Relaxed structures: ZrNiCu4

The amount of V in ZrNiCu4 was varied, by putting it in place of one Zr atom in cells of 48 and 24 atoms. In each cell the atoms and the lattice relaxed.

ZrNiCu4 (F-43m), relaxed in PBEsol:
{"group": "F-43m", "cell": {"a": 6.742}, "sites": [["Cu", "16e", 0.1241, 0.1241, 0.6241], ["Ni", "4c", 0.25, 0.25, 0.25], ["Zr", "4a", 0, 0, 0]]}

ZrNiCu4 (F-43m), relaxed in r2SCAN+rVV10:
{"group": "F-43m", "cell": {"a": 6.751}, "sites": [["Cu", "16e", 0.124, 0.124, 0.624], ["Ni", "4c", 0.25, 0.25, 0.25], ["Zr", "4a", 0, 0, 0]]}

ZrNiCu4 (F-43m), relaxed in HSE06:
{"group": "F-43m", "cell": {"a": 6.821}, "sites": [["Cu", "16e", 0.124, 0.124, 0.624], ["Ni", "4c", 0.25, 0.25, 0.25], ["Zr", "4a", 0, 0, 0]]}

V substituting for Zr in ZrNiCu4 (F-43m), 12.5% V, relaxed in r2SCAN:
{"group": "F-43m", "cell": {"a": 13.506}, "sites": [["Cu", "16e", 0.1877, 0.1877, 0.8123], ["Cu", "16e", 0.188, 0.188, 0.312], ["Cu", "48h", 0.0609, 0.0609, 0.8149], ["Cu", "48h", 0.062, 0.062, 0.3116], ["Ni", "16e", 0.1191, 0.1191, 0.1191], ["Ni", "16e", 0.1259, 0.1259, 0.6259], ["V", "4a", 0, 0, 0], ["Zr", "4b", 0, 0, 0.5], ["Zr", "24g", 0.0006, 0.25, 0.75]]}

V substituting for Zr in ZrNiCu4 (F-43m), 12.5% V, relaxed in PBEsol:
{"group": "F-43m", "cell": {"a": 13.441}, "sites": [["Cu", "16e", 0.1877, 0.1877, 0.8123], ["Cu", "16e", 0.188, 0.188, 0.312], ["Cu", "48h", 0.061, 0.061, 0.8148], ["Cu", "48h", 0.062, 0.062, 0.3117], ["Ni", "16e", 0.1197, 0.1197, 0.1197], ["Ni", "16e", 0.1258, 0.1258, 0.6258], ["V", "4a", 0, 0, 0], ["Zr", "4b", 0, 0, 0.5], ["Zr", "24g", 0.0006, 0.25, 0.75]]}

V substituting for Zr in ZrNiCu4 (F-43m), 12.5% V, relaxed in r2SCAN+rVV10:
{"group": "F-43m", "cell": {"a": 13.456}, "sites": [["Cu", "16e", 0.1877, 0.1877, 0.8123], ["Cu", "16e", 0.188, 0.188, 0.312], ["Cu", "48h", 0.0609, 0.0609, 0.8149], ["Cu", "48h", 0.062, 0.062, 0.3116], ["Ni", "16e", 0.1195, 0.1195, 0.1195], ["Ni", "16e", 0.1258, 0.1258, 0.6258], ["V", "4a", 0, 0, 0], ["Zr", "4b", 0, 0, 0.5], ["Zr", "24g", 0.0006, 0.25, 0.75]]}

V substituting for Zr in ZrNiCu4 (F-43m), 12.5% V, relaxed in HSE06:
{"group": "F-43m", "cell": {"a": 13.595}, "sites": [["Cu", "16e", 0.1877, 0.1877, 0.8123], ["Cu", "16e", 0.188, 0.188, 0.312], ["Cu", "48h", 0.0609, 0.0609, 0.815], ["Cu", "48h", 0.0619, 0.0619, 0.3116], ["Ni", "16e", 0.119, 0.119, 0.119], ["Ni", "16e", 0.1261, 0.1261, 0.6261], ["V", "4a", 0, 0, 0], ["Zr", "4b", 0, 0, 0.5], ["Zr", "24g", 0.0011, 0.25, 0.75]]}

V substituting for Zr in ZrNiCu4 (F-43m), 25% V, relaxed in r2SCAN:
{"group": "P-43m", "cell": {"a": 6.729}, "sites": [["Cu", "4e", 0.3755, 0.3755, 0.6245], ["Cu", "12i", 0.1218, 0.1218, 0.629], ["Ni", "4e", 0.2408, 0.2408, 0.2408], ["V", "1a", 0, 0, 0], ["Zr", "3c", 0, 0.5, 0.5]]}

V substituting for Zr in ZrNiCu4 (F-43m), 25% V, relaxed in PBEsol:
{"group": "P-43m", "cell": {"a": 6.698}, "sites": [["Cu", "4e", 0.3754, 0.3754, 0.6246], ["Cu", "12i", 0.122, 0.122, 0.6288], ["Ni", "4e", 0.2418, 0.2418, 0.2418], ["V", "1a", 0, 0, 0], ["Zr", "3c", 0, 0.5, 0.5]]}

V substituting for Zr in ZrNiCu4 (F-43m), 25% V, relaxed in r2SCAN+rVV10:
{"group": "P-43m", "cell": {"a": 6.704}, "sites": [["Cu", "4e", 0.3755, 0.3755, 0.6245], ["Cu", "12i", 0.1218, 0.1218, 0.629], ["Ni", "4e", 0.2413, 0.2413, 0.2413], ["V", "1a", 0, 0, 0], ["Zr", "3c", 0, 0.5, 0.5]]}

V substituting for Zr in ZrNiCu4 (F-43m), 25% V, relaxed in HSE06:
{"group": "P-43m", "cell": {"a": 6.773}, "sites": [["Cu", "4e", 0.3755, 0.3755, 0.6245], ["Cu", "12i", 0.1218, 0.1218, 0.6289], ["Ni", "4e", 0.2412, 0.2412, 0.2412], ["V", "1a", 0, 0, 0], ["Zr", "3c", 0, 0.5, 0.5]]}
